Relaxed structures: Ge3N4

One point defect at a time was put into Ge3N4: N vacancy (site 1 of 2); Ge vacancy; H interstitial. The perfect cell has 28 atoms. Its lattice was held, and the atoms relaxed.

A neutral N vacancy (site 1 of 2) in Ge3N4 (P63/m), 28-atom cell, spin-polarized, relaxed in PBEsol (VASP):
{"group": "P-6", "cell": {"a": 8.051, "c": 6.165}, "sites": [["Ge", "3j", 0.5047, 0.0714, 0], ["Ge", "3k", 0.514, 0.0879, 0.5], ["Ge", "6l", 0.1003, 0.8396, 0.2509], ["N", "1e", "2/3", "1/3", 0], ["N", "2g", 0, 0, 0.2502], ["N", "3j", 0.0381, 0.6969, 0], ["N", "3k", 0.0379, 0.6947, 0.5], ["N", "6l", 0.3639, 0.0049, 0.2512]]}

A neutral Ge vacancy in Ge3N4 (P63/m), 28-atom cell, spin-polarized, relaxed in PBEsol (VASP):
27
Lattice="0 0 6.1646 8.0505 0 0 4.0253 6.972 0" pbc="T T T"
N 6.504 2.328 0.742
N 2.572 0.141 0.756
Ge 8.278 2.778 0.763
N 8.103 4.627 0.757
N 2.959 4.693 0.774
Ge 6.384 5.273 0.772
Ge 9.529 5.818 0.801
Ge 2.583 1.11 2.312
N 9.111 2.196 2.312
N 3.96 2.324 2.312
Ge 3.815 4.157 2.312
N 5.472 4.924 2.312
N 9.405 6.826 2.312
N 2.959 4.693 3.849
Ge 9.529 5.818 3.822
N 2.572 0.141 3.867
N 6.504 2.328 3.882
Ge 8.278 2.778 3.86
N 8.103 4.627 3.867
Ge 6.384 5.273 3.851
Ge 2.582 1.152 5.394
Ge 5.73 1.644 5.394
N 4.002 2.309 5.394
N 9.179 2.269 5.394
Ge 3.769 4.132 5.394
N 5.494 4.812 5.394
N 9.571 6.781 5.394

A neutral H interstitial in Ge3N4 (P63/m), 28-atom cell, relaxed in PBEsol (VASP):
29
Lattice="0 0 6.1646 8.0505 0 0 4.0253 6.972 0" pbc="T T T"
Ge 9.411 5.77 0.72
N 2.56 0.154 0.776
N 6.57 2.165 0.762
Ge 8.292 2.835 0.763
N 7.989 4.648 0.788
N 2.831 4.662 0.764
Ge 6.27 5.303 0.772
Ge 2.509 1.152 2.312
Ge 5.666 1.823 2.312
N 3.931 2.309 2.312
N 9.1 2.268 2.312
Ge 3.658 4.119 2.312
N 5.38 4.816 2.312
N 9.769 6.825 2.312
H 10.813 6.774 2.312
N 2.56 0.154 3.848
N 7.989 4.648 3.835
N 6.57 2.165 3.862
Ge 8.292 2.835 3.86
N 2.831 4.662 3.86
Ge 6.27 5.303 3.852
Ge 9.411 5.77 3.903
Ge 2.557 1.161 5.394
Ge 5.681 1.679 5.394
N 3.975 2.322 5.394
N 9.132 2.28 5.394
Ge 3.694 4.127 5.394
N 5.387 4.856 5.394
N 9.485 6.815 5.394
